Relaxed structures: Hf4InGa

One point defect at a time was put into Hf4InGa: In vacancy; Hf vacancy; In interstitial. The perfect cell has 24 atoms. Its lattice was held, and the atoms relaxed.

A neutral In vacancy in Hf4InGa (P4/mcc), 24-atom cell, relaxed in r2SCAN:
{"group": "I422", "cell": {"a": 9.668, "c": 10.747}, "sites": [["Ga", "4c", 0, 0.5, 0], ["Ga", "4d", 0, 0.5, 0.25], ["Hf", "16k", 0.0979, 0.2568, 0.1279], ["Hf", "16k", 0.0997, 0.2612, 0.6242], ["In", "2a", 0, 0, 0], ["In", "4e", 0, 0, 0.2698]]}

A neutral In vacancy in Hf4InGa (P4/mcc), 24-atom cell, relaxed in PBEsol:
{"group": "I422", "cell": {"a": 9.561, "c": 10.714}, "sites": [["Ga", "4c", 0, 0.5, 0], ["Ga", "4d", 0, 0.5, 0.25], ["Hf", "16k", 0.098, 0.2569, 0.128], ["Hf", "16k", 0.0992, 0.2599, 0.6228], ["In", "2a", 0, 0, 0], ["In", "4e", 0, 0, 0.2671]]}

A neutral Hf vacancy in Hf4InGa (P4/mcc), 24-atom cell, relaxed in r2SCAN:
23
Lattice="6.8366 0 5.3733 0 6.8366 5.3733 0 -6.8366 5.3733" pbc="T T T"
In 0.053 0.297 1.333
Hf 2.423 1.152 2.822
Hf 2.397 -1.023 5.373
Hf 4.344 1.107 5.373
Hf 1.068 2.405 5.373
Ga 3.195 -3.399 6.679
Ga 3.546 3.484 6.679
Hf 1.104 4.461 7.819
Hf 4.318 -1.067 7.925
Hf 2.423 1.152 7.925
Hf 4.318 5.77 8.195
Hf 1.104 -2.376 8.301
Hf 5.638 2.46 8.301
Ga 3.546 -3.353 9.441
In 6.688 -0.213 9.413
In 0.053 0.297 9.413
Ga 3.195 3.438 9.441
Hf 6.79 -3.377 10.747
Hf 2.432 -1.08 10.747
Hf 4.309 1.165 10.747
Hf 5.673 4.516 10.747
In 6.688 -0.213 12.08
Hf 5.638 2.46 13.192

A neutral Hf vacancy in Hf4InGa (P4/mcc), 24-atom cell, relaxed in PBEsol:
23
Lattice="6.7607 0 5.3572 0 6.7607 5.3572 0 -6.7607 5.3572" pbc="T T T"
In 0.064 0.314 1.331
Hf 2.402 1.141 2.837
Hf 2.366 -1.008 5.357
Hf 4.3 1.091 5.357
Hf 1.063 2.364 5.357
Ga 3.133 -3.368 6.655
Ga 3.533 3.451 6.655
Hf 1.09 4.413 7.771
Hf 4.264 -1.058 7.878
Hf 2.402 1.141 7.878
Hf 4.264 5.703 8.194
Hf 1.09 -2.348 8.3
Hf 5.577 2.432 8.3
Ga 3.533 -3.31 9.417
In 6.602 -0.23 9.383
In 0.064 0.314 9.383
Ga 3.133 3.393 9.417
Hf 6.715 -3.339 10.714
Hf 2.418 -1.063 10.714
Hf 4.25 1.147 10.714
Hf 5.602 4.48 10.714
In 6.602 -0.23 12.046
Hf 5.577 2.432 13.129

A neutral In interstitial in Hf4InGa (P4/mcc), 24-atom cell, relaxed in r2SCAN:
25
Lattice="6.8366 0 5.3733 0 6.8366 5.3733 0 -6.8366 5.3733" pbc="T T T"
In 0.095 -0.062 1.29
In 0.109 -0.06 4.036
Hf 2.456 -1.119 5.345
Hf 4.385 1.071 5.324
Hf 1.033 2.532 5.297
Hf 1.026 -4.298 5.409
Ga 3.493 -3.473 6.609
Ga 3.407 3.43 6.707
Hf 2.334 -5.562 8.029
Hf 5.737 -4.388 8.035
Hf 1.739 -2.153 8.049
Hf 4.439 -1.082 8.034
Hf 2.414 1.093 8.033
Hf 1.066 4.335 8.036
Hf 4.081 6.063 8.048
Hf 5.389 1.814 8.05
Ga 3.398 3.428 9.37
Ga 3.492 -3.483 9.465
Hf 5.681 -2.387 10.568
Hf 2.455 -1.116 10.74
Hf 4.382 1.072 10.756
Hf 5.683 4.444 10.838
In 6.815 0.031 12.067
In 6.036 -2.549 13.371
In 6.819 0.034 14.753

A neutral In interstitial in Hf4InGa (P4/mcc), 24-atom cell, relaxed in PBEsol:
25
Lattice="6.7607 0 5.3572 0 6.7607 5.3572 0 -6.7607 5.3572" pbc="T T T"
In 0.042 -0.074 1.293
In 0.195 -0.05 4.027
Hf 1.056 2.481 5.347
Hf 0.987 -4.22 5.426
Hf 2.446 -1.116 5.404
Hf 4.347 1.055 5.358
Ga 3.464 -3.388 6.606
Ga 3.407 3.404 6.708
Hf 2.298 -5.478 7.917
Hf 5.674 -4.346 7.993
Hf 4.376 -1.067 8.001
Hf 2.376 1.091 7.964
Hf 1.063 4.283 7.998
Hf 1.692 -2.123 8.131
Hf 4.039 5.99 8.131
Hf 5.319 1.784 8.152
Ga 3.446 -3.491 9.439
In 0.001 0.063 9.362
Ga 3.322 3.381 9.366
Hf 5.615 -2.335 10.377
Hf 5.64 4.372 10.669
Hf 2.427 -1.099 10.764
Hf 4.316 1.065 10.764
In 6.717 0.012 12.036
In 5.96 -2.553 13.052
